Relaxed structures: Pb6S2SeTe3

Biaxial strain was applied to Pb6S2SeTe3 in the (001) plane. Positive strain is tensile. Indices refer to the conventional cell of the ordered crystal (Pmmm). On the tetragonal axes of the simpler crystal in which S and Se aren't told apart, (001) is of the type {100}. The atoms and the rest of the lattice relaxed, so that the only stress is the imposed one.

Pb6S2SeTe3 (Pmmm), unstable to distortion according to a learned potential, relaxed in HSE06:
{"group": "Pmmm", "cell": {"a": 4.451, "b": 6.324, "c": 13.362}, "sites": [["Pb", "1a", 0, 0, 0], ["Pb", "1h", 0.5, 0.5, 0.5], ["Pb", "2q", 0, 0, 0.3335], ["Pb", "2t", 0.5, 0.5, 0.1738], ["S", "2r", 0, 0.5, 0.3359], ["Se", "1e", 0, 0.5, 0], ["Te", "1d", 0.5, 0, 0.5], ["Te", "2s", 0.5, 0, 0.1669]]}

Pb6S2SeTe3 (Pmmm), unstable to distortion according to a learned potential, relaxed in PBEsol:
{"group": "Pmmm", "cell": {"a": 4.395, "b": 6.25, "c": 13.195}, "sites": [["Pb", "1a", 0, 0, 0], ["Pb", "1h", 0.5, 0.5, 0.5], ["Pb", "2q", 0, 0, 0.3335], ["Pb", "2t", 0.5, 0.5, 0.1742], ["S", "2r", 0, 0.5, 0.3361], ["Se", "1e", 0, 0.5, 0], ["Te", "1d", 0.5, 0, 0.5], ["Te", "2s", 0.5, 0, 0.1667]]}

Pb6S2SeTe3 (Pmmm), unstable to distortion according to a learned potential, relaxed in r2SCAN+rVV10:
{"group": "Pmmm", "cell": {"a": 4.431, "b": 6.293, "c": 13.302}, "sites": [["Pb", "1a", 0, 0, 0], ["Pb", "1h", 0.5, 0.5, 0.5], ["Pb", "2q", 0, 0, 0.3335], ["Pb", "2t", 0.5, 0.5, 0.1738], ["S", "2r", 0, 0.5, 0.336], ["Se", "1e", 0, 0.5, 0], ["Te", "1d", 0.5, 0, 0.5], ["Te", "2s", 0.5, 0, 0.1669]]}

Pb6S2SeTe3 (Pmmm), -1.5% biaxial strain in the (001) plane, relaxed in HSE06:
{"group": "Pmmm", "cell": {"a": 4.384, "b": 6.229, "c": 13.498}, "sites": [["Pb", "1a", 0, 0, 0], ["Pb", "1h", 0.5, 0.5, 0.5], ["Pb", "2q", 0, 0, 0.3334], ["Pb", "2t", 0.5, 0.5, 0.1739], ["S", "2r", 0, 0.5, 0.3359], ["Se", "1e", 0, 0.5, 0], ["Te", "1d", 0.5, 0, 0.5], ["Te", "2s", 0.5, 0, 0.1668]]}

Pb6S2SeTe3 (Pmmm), -1.5% biaxial strain in the (001) plane, relaxed in PBEsol:
{"group": "Pmmm", "cell": {"a": 4.329, "b": 6.156, "c": 13.341}, "sites": [["Pb", "1a", 0, 0, 0], ["Pb", "1h", 0.5, 0.5, 0.5], ["Pb", "2q", 0, 0, 0.3334], ["Pb", "2t", 0.5, 0.5, 0.1744], ["S", "2r", 0, 0.5, 0.3362], ["Se", "1e", 0, 0.5, 0], ["Te", "1d", 0.5, 0, 0.5], ["Te", "2s", 0.5, 0, 0.1666]]}

Pb6S2SeTe3 (Pmmm), -1.5% biaxial strain in the (001) plane, relaxed in r2SCAN:
{"group": "Pmmm", "cell": {"a": 4.392, "b": 6.238, "c": 13.525}, "sites": [["Pb", "1a", 0, 0, 0], ["Pb", "1h", 0.5, 0.5, 0.5], ["Pb", "2q", 0, 0, 0.3335], ["Pb", "2t", 0.5, 0.5, 0.174], ["S", "2r", 0, 0.5, 0.336], ["Se", "1e", 0, 0.5, 0], ["Te", "1d", 0.5, 0, 0.5], ["Te", "2s", 0.5, 0, 0.1669]]}

Pb6S2SeTe3 (Pmmm), -0.75% biaxial strain in the (001) plane, relaxed in HSE06:
{"group": "Pmmm", "cell": {"a": 4.417, "b": 6.276, "c": 13.429}, "sites": [["Pb", "1a", 0, 0, 0], ["Pb", "1h", 0.5, 0.5, 0.5], ["Pb", "2q", 0, 0, 0.3335], ["Pb", "2t", 0.5, 0.5, 0.1739], ["S", "2r", 0, 0.5, 0.3359], ["Se", "1e", 0, 0.5, 0], ["Te", "1d", 0.5, 0, 0.5], ["Te", "2s", 0.5, 0, 0.1669]]}

Pb6S2SeTe3 (Pmmm), -0.75% biaxial strain in the (001) plane, relaxed in PBEsol:
{"group": "Pmmm", "cell": {"a": 4.362, "b": 6.203, "c": 13.265}, "sites": [["Pb", "1a", 0, 0, 0], ["Pb", "1h", 0.5, 0.5, 0.5], ["Pb", "2q", 0, 0, 0.3335], ["Pb", "2t", 0.5, 0.5, 0.1743], ["S", "2r", 0, 0.5, 0.3362], ["Se", "1e", 0, 0.5, 0], ["Te", "1d", 0.5, 0, 0.5], ["Te", "2s", 0.5, 0, 0.1667]]}

Pb6S2SeTe3 (Pmmm), -0.75% biaxial strain in the (001) plane, relaxed in r2SCAN:
{"group": "Pmmm", "cell": {"a": 4.426, "b": 6.286, "c": 13.455}, "sites": [["Pb", "1a", 0, 0, 0], ["Pb", "1h", 0.5, 0.5, 0.5], ["Pb", "2q", 0, 0, 0.3335], ["Pb", "2t", 0.5, 0.5, 0.1739], ["S", "2r", 0, 0.5, 0.3359], ["Se", "1e", 0, 0.5, 0], ["Te", "1d", 0.5, 0, 0.5], ["Te", "2s", 0.5, 0, 0.1669]]}

Pb6S2SeTe3 (Pmmm), +0.75% biaxial strain in the (001) plane, relaxed in HSE06:
{"group": "Pmmm", "cell": {"a": 4.484, "b": 6.371, "c": 13.296}, "sites": [["Pb", "1a", 0, 0, 0], ["Pb", "1h", 0.5, 0.5, 0.5], ["Pb", "2q", 0, 0, 0.3335], ["Pb", "2t", 0.5, 0.5, 0.1737], ["S", "2r", 0, 0.5, 0.3358], ["Se", "1e", 0, 0.5, 0], ["Te", "1d", 0.5, 0, 0.5], ["Te", "2s", 0.5, 0, 0.167]]}

Pb6S2SeTe3 (Pmmm), +0.75% biaxial strain in the (001) plane, relaxed in PBEsol:
{"group": "Pmmm", "cell": {"a": 4.428, "b": 6.297, "c": 13.126}, "sites": [["Pb", "1a", 0, 0, 0], ["Pb", "1h", 0.5, 0.5, 0.5], ["Pb", "2q", 0, 0, 0.3335], ["Pb", "2t", 0.5, 0.5, 0.1742], ["S", "2r", 0, 0.5, 0.3361], ["Se", "1e", 0, 0.5, 0], ["Te", "1d", 0.5, 0, 0.5], ["Te", "2s", 0.5, 0, 0.1668]]}

Pb6S2SeTe3 (Pmmm), +0.75% biaxial strain in the (001) plane, relaxed in r2SCAN:
{"group": "Pmmm", "cell": {"a": 4.493, "b": 6.381, "c": 13.318}, "sites": [["Pb", "1a", 0, 0, 0], ["Pb", "1h", 0.5, 0.5, 0.5], ["Pb", "2q", 0, 0, 0.3335], ["Pb", "2t", 0.5, 0.5, 0.1738], ["S", "2r", 0, 0.5, 0.3359], ["Se", "1e", 0, 0.5, 0], ["Te", "1d", 0.5, 0, 0.5], ["Te", "2s", 0.5, 0, 0.167]]}

Pb6S2SeTe3 (Pmmm), +1.5% biaxial strain in the (001) plane, relaxed in HSE06:
{"group": "Pmmm", "cell": {"a": 4.517, "b": 6.419, "c": 13.231}, "sites": [["Pb", "1a", 0, 0, 0], ["Pb", "1h", 0.5, 0.5, 0.5], ["Pb", "2q", 0, 0, 0.3335], ["Pb", "2t", 0.5, 0.5, 0.1737], ["S", "2r", 0, 0.5, 0.3358], ["Se", "1e", 0, 0.5, 0], ["Te", "1d", 0.5, 0, 0.5], ["Te", "2s", 0.5, 0, 0.167]]}

Pb6S2SeTe3 (Pmmm), +1.5% biaxial strain in the (001) plane, relaxed in PBEsol:
{"group": "Pmmm", "cell": {"a": 4.461, "b": 6.343, "c": 13.058}, "sites": [["Pb", "1a", 0, 0, 0], ["Pb", "1h", 0.5, 0.5, 0.5], ["Pb", "2q", 0, 0, 0.3335], ["Pb", "2t", 0.5, 0.5, 0.1741], ["S", "2r", 0, 0.5, 0.3361], ["Se", "1e", 0, 0.5, 0], ["Te", "1d", 0.5, 0, 0.5], ["Te", "2s", 0.5, 0, 0.1669]]}

Pb6S2SeTe3 (Pmmm), +1.5% biaxial strain in the (001) plane, relaxed in r2SCAN:
{"group": "Pmmm", "cell": {"a": 4.526, "b": 6.428, "c": 13.252}, "sites": [["Pb", "1a", 0, 0, 0], ["Pb", "1h", 0.5, 0.5, 0.5], ["Pb", "2q", 0, 0, 0.3335], ["Pb", "2t", 0.5, 0.5, 0.1737], ["S", "2r", 0, 0.5, 0.3359], ["Se", "1e", 0, 0.5, 0], ["Te", "1d", 0.5, 0, 0.5], ["Te", "2s", 0.5, 0, 0.1671]]}

Pb6S2SeTe3 (Pmmm), +1.5% biaxial strain in the (001) plane, relaxed in r2SCAN+rVV10:
{"group": "Pmmm", "cell": {"a": 4.498, "b": 6.387, "c": 13.166}, "sites": [["Pb", "1a", 0, 0, 0], ["Pb", "1h", 0.5, 0.5, 0.5], ["Pb", "2q", 0, 0, 0.3335], ["Pb", "2t", 0.5, 0.5, 0.1737], ["S", "2r", 0, 0.5, 0.3359], ["Se", "1e", 0, 0.5, 0], ["Te", "1d", 0.5, 0, 0.5], ["Te", "2s", 0.5, 0, 0.167]]}

Pb6S2SeTe3 (Pmmm), +1.5% biaxial strain in the (001) plane, other dimensions held, relaxed in HSE06:
{"group": "Pmmm", "cell": {"a": 4.517, "b": 6.419, "c": 13.362}, "sites": [["Pb", "1a", 0, 0, 0], ["Pb", "1h", 0.5, 0.5, 0.5], ["Pb", "2q", 0, 0, 0.3335], ["Pb", "2t", 0.5, 0.5, 0.1737], ["S", "2r", 0, 0.5, 0.3358], ["Se", "1e", 0, 0.5, 0], ["Te", "1d", 0.5, 0, 0.5], ["Te", "2s", 0.5, 0, 0.1671]]}

Pb6S2SeTe3 (Pmmm), +1.5% biaxial strain in the (001) plane, other dimensions held, relaxed in PBEsol:
{"group": "Pmmm", "cell": {"a": 4.461, "b": 6.343, "c": 13.195}, "sites": [["Pb", "1a", 0, 0, 0], ["Pb", "1h", 0.5, 0.5, 0.5], ["Pb", "2q", 0, 0, 0.3335], ["Pb", "2t", 0.5, 0.5, 0.1741], ["S", "2r", 0, 0.5, 0.336], ["Se", "1e", 0, 0.5, 0], ["Te", "1d", 0.5, 0, 0.5], ["Te", "2s", 0.5, 0, 0.1669]]}

Pb6S2SeTe3 (Pmmm), +1.5% biaxial strain in the (001) plane, other dimensions held, relaxed in r2SCAN:
{"group": "Pmmm", "cell": {"a": 4.526, "b": 6.428, "c": 13.386}, "sites": [["Pb", "1a", 0, 0, 0], ["Pb", "1h", 0.5, 0.5, 0.5], ["Pb", "2q", 0, 0, 0.3335], ["Pb", "2t", 0.5, 0.5, 0.1738], ["S", "2r", 0, 0.5, 0.3358], ["Se", "1e", 0, 0.5, 0], ["Te", "1d", 0.5, 0, 0.5], ["Te", "2s", 0.5, 0, 0.1671]]}
